Orthorhombic Sr2Ni2O5 from first principles

The starting structure is that of Sr2Cu2O5 (Pbam), with Cu replaced by Ni.

Method
VASP relaxed the atoms and the lattice in PBE+U, with PBE PAW potentials (O, Ni_pv, Sr_sv), a 520 eV cutoff, Gaussian smearing of 0.05 eV, U = 6.2 eV on Ni d and 4×2×6 k-points along the computed cell's own vectors. r2SCAN was run once at that geometry, with no U, from the same starting spins. The spins are collinear and spin–orbit coupling is left out, so no moment has an orbital part. An atom's moment is the part within a sphere round it, so the atoms' moments needn't add up to the cell's. In a test, such moments on V to Ni lay typically 0.2 to 0.4 μB from measured ordered moments. In a test, a search of spin orders like the one below ended with antiparallel spins for three in four known antiferromagnets, and with parallel ones for seven in eight ferromagnets.

Computing times, on virtual CPUs of a shared Intel Xeon server
Method | k-points | Work | Runs | Total CPU time
PBE+U (VASP) | 4×2×6 | 1 cell of 18 atoms, relaxed | 12 | 6.2 h
r2SCAN (VASP) | 4×2×6 | 1 cell of 18 atoms, fixed geometry | 1 | 48 min
A total includes any relaxation, mostly from another method's geometry, and further runs for band edges, spin states, other properties or references, whose cells and meshes can differ.

In a metal, r2SCAN tends to overstate moments. The PBE+U formation energy is against the pure elements, each relaxed by the same method but with no U on Ni. It includes the fitted corrections of Wang et al. (2021) that the Materials Project uses: −0.687 eV for each O and −2.541 eV for each Ni. In a test on known compounds, such values lay typically 0.05 eV per atom from measured enthalpies, and over 0.18 in one case of ten. It doesn't show whether the crystal is stable against other compounds.

Structure
The crystal is orthorhombic (Pbam). Its 18-atom cell in POSCAR format:
Sr2Ni2O5
1.0
5.5381 0 0
0 10.8303 0
0 0 3.8605
O Ni Sr
10 4 4
Direct
0.5 0.5 0
0 0 0
0.9628 0.7246 0
0.0372 0.2754 0
0.4628 0.7754 0
0.5372 0.2246 0
0.2189 0.6043 0.5
0.7811 0.3957 0.5
0.2811 0.1043 0.5
0.7189 0.8957 0.5
0.2506 0.6287 0
0.7494 0.3713 0
0.7506 0.8713 0
0.2494 0.1287 0
0.2116 0.8659 0.5
0.7884 0.1341 0.5
0.7116 0.6341 0.5
0.2884 0.3659 0.5

Spin moments in μB, in the same order of atoms:
PBE+U: −0.20 −0.20 −0.13 −0.13 −0.13 −0.13 −0.21 −0.21 −0.21 −0.21 1.47 1.47 1.47 1.47 0.00 0.00 0.00 0.00
r2SCAN: −0.02 −0.02 0.04 0.04 0.04 0.04 −0.02 −0.02 −0.02 −0.02 1.04 1.04 1.04 1.04 0.00 0.00 0.00 0.00

Results
Net spin moment of the 18-atom cell: PBE+U gives 4.00 μB, r2SCAN gives 4.37 μB
Formation energy: PBE+U gives −1.951 eV/atom
Volume: PBE+U gives 12.86 Å³ per atom

In PBE+U the state given has parallel spins, and no gap or one of under 0.1 eV. Its spins started with sizes of 1 μB on Ni. The crystal was first relaxed from a start with parallel spins, and two other patterns of signs were then tried at that geometry. The first state is the one given. The nearest other had antiparallel spins that cancel, and lay 36 meV per atom of Ni above it. An order that wasn't tried may lie lower. The relaxation kept the symmetry of the atoms and their starting spins. Any distortions of under 0.02 Å were then averaged out.